Relaxed structures: USi2

Biaxial strain was applied to USi2 in the (10-10) plane. Positive strain is tensile. The atoms and the rest of the lattice relaxed, so that the only stress is the imposed one.

USi2 (P6/mmm), spin-polarized, relaxed in PBEsol (our DFT code):
{"group": "P6/mmm", "cell": {"a": 3.999, "c": 3.756}, "sites": [["Si", "2d", "1/3", "2/3", 0.5], ["U", "1a", 0, 0, 0]]}

USi2 (P6/mmm), spin-polarized, relaxed in LDA (our DFT code):
{"group": "P6/mmm", "cell": {"a": 3.97, "c": 3.735}, "sites": [["Si", "2d", "1/3", "2/3", 0.5], ["U", "1a", 0, 0, 0]]}

USi2 (P6/mmm), spin-polarized, relaxed in MS-B86bl (VASP):
{"group": "P6/mmm", "cell": {"a": 4.001, "c": 3.76}, "sites": [["Si", "2d", "1/3", "2/3", 0.5], ["U", "1a", 0, 0, 0]]}

USi2 (P6/mmm), spin-polarized, relaxed in HSE06 (our DFT code) (doubtful):
{"group": "P6/mmm", "cell": {"a": 4.063, "c": 3.845}, "sites": [["Si", "2d", "1/3", "2/3", 0.5], ["U", "1a", 0, 0, 0]]}

USi2 (P6/mmm), +1% biaxial strain in the (10-10) plane, spin-polarized, relaxed in PBEsol (our DFT code):
{"group": "Cmmm", "cell": {"a": 4.039, "b": 6.856, "c": 3.793}, "sites": [["Si", "4j", 0, 0.3323, 0.5], ["U", "2a", 0, 0, 0]]}

USi2 (P6/mmm), +1% biaxial strain in the (10-10) plane, spin-polarized, relaxed in MS-B86bl (VASP):
{"group": "Cmmm", "cell": {"a": 4.041, "b": 6.859, "c": 3.801}, "sites": [["Si", "4j", 0, 0.3323, 0.5], ["U", "2a", 0, 0, 0]]}

USi2 (P6/mmm), +1% biaxial strain in the (10-10) plane, spin-polarized, relaxed in r2SCAN (VASP) (doubtful):
{"group": "Cmmm", "cell": {"a": 4.095, "b": 6.844, "c": 3.906}, "sites": [["Si", "4j", 0, 0.3313, 0.5], ["U", "2a", 0, 0, 0]]}

USi2 (P6/mmm), +1% biaxial strain in the (10-10) plane, spin-polarized, relaxed in HSE06 (our DFT code):
{"group": "Cmmm", "cell": {"a": 4.103, "b": 6.942, "c": 3.883}, "sites": [["Si", "4j", 0, 0.3319, 0.5], ["U", "2a", 0, 0, 0]]}

USi2 (P6/mmm), +2% biaxial strain in the (10-10) plane, spin-polarized, relaxed in PBEsol (our DFT code):
{"group": "Cmmm", "cell": {"a": 4.079, "b": 6.795, "c": 3.831}, "sites": [["Si", "4j", 0, 0.3312, 0.5], ["U", "2a", 0, 0, 0]]}

USi2 (P6/mmm), +2% biaxial strain in the (10-10) plane, spin-polarized, relaxed in MS-B86bl (VASP):
{"group": "Cmmm", "cell": {"a": 4.081, "b": 6.799, "c": 3.839}, "sites": [["Si", "4j", 0, 0.3312, 0.5], ["U", "2a", 0, 0, 0]]}

USi2 (P6/mmm), +2% biaxial strain in the (10-10) plane, spin-polarized, relaxed in r2SCAN (VASP) (doubtful):
{"group": "Cmmm", "cell": {"a": 4.136, "b": 6.918, "c": 3.944}, "sites": [["Si", "4j", 0, 0.3318, 0.5], ["U", "2a", 0, 0, 0]]}

USi2 (P6/mmm), +2% biaxial strain in the (10-10) plane, spin-polarized, relaxed in HSE06 (our DFT code):
{"group": "Cmmm", "cell": {"a": 4.144, "b": 6.896, "c": 3.922}, "sites": [["Si", "4j", 0, 0.3312, 0.5], ["U", "2a", 0, 0, 0]]}

USi2 (P6/mmm), +3% biaxial strain in the (10-10) plane, spin-polarized, relaxed in PBEsol (our DFT code):
{"group": "Cmmm", "cell": {"a": 4.119, "b": 6.742, "c": 3.869}, "sites": [["Si", "4j", 0, 0.3302, 0.5], ["U", "2a", 0, 0, 0]]}

USi2 (P6/mmm), +3% biaxial strain in the (10-10) plane, spin-polarized, relaxed in LDA (our DFT code):
{"group": "Cmmm", "cell": {"a": 4.089, "b": 6.687, "c": 3.847}, "sites": [["Si", "4j", 0, 0.3301, 0.5], ["U", "2a", 0, 0, 0]]}

USi2 (P6/mmm), +3% biaxial strain in the (10-10) plane, spin-polarized, relaxed in MS-B86bl (VASP):
{"group": "Cmmm", "cell": {"a": 4.121, "b": 6.745, "c": 3.876}, "sites": [["Si", "4j", 0, 0.3302, 0.5], ["U", "2a", 0, 0, 0]]}

USi2 (P6/mmm), +3% biaxial strain in the (10-10) plane, spin-polarized, relaxed in r2SCAN (VASP):
{"group": "Cmmm", "cell": {"a": 4.176, "b": 6.777, "c": 3.983}, "sites": [["Si", "4j", 0, 0.3295, 0.5], ["U", "2a", 0, 0, 0]]}

USi2 (P6/mmm), +3% biaxial strain in the (10-10) plane, spin-polarized, relaxed in HSE06 (our DFT code):
{"group": "Cmmm", "cell": {"a": 4.185, "b": 6.85, "c": 3.96}, "sites": [["Si", "4j", 0, 0.3305, 0.5], ["U", "2a", 0, 0, 0]]}

USi2 (P6/mmm), +3% biaxial strain in the (10-10) plane, other dimensions held, spin-polarized, relaxed in PBEsol (our DFT code):
{"group": "Cmmm", "cell": {"a": 4.119, "b": 6.926, "c": 3.869}, "sites": [["Si", "4j", 0, 0.3318, 0.5], ["U", "2a", 0, 0, 0]]}

USi2 (P6/mmm), +3% biaxial strain in the (10-10) plane, other dimensions held, spin-polarized, relaxed in MS-B86bl (VASP):
{"group": "Cmmm", "cell": {"a": 4.121, "b": 6.93, "c": 3.876}, "sites": [["Si", "4j", 0, 0.3318, 0.5], ["U", "2a", 0, 0, 0]]}

USi2 (P6/mmm), +3% biaxial strain in the (10-10) plane, other dimensions held, spin-polarized, relaxed in HSE06 (our DFT code):
{"group": "Cmmm", "cell": {"a": 4.185, "b": 7.037, "c": 3.96}, "sites": [["Si", "4j", 0, 0.3317, 0.5], ["U", "2a", 0, 0, 0]]}
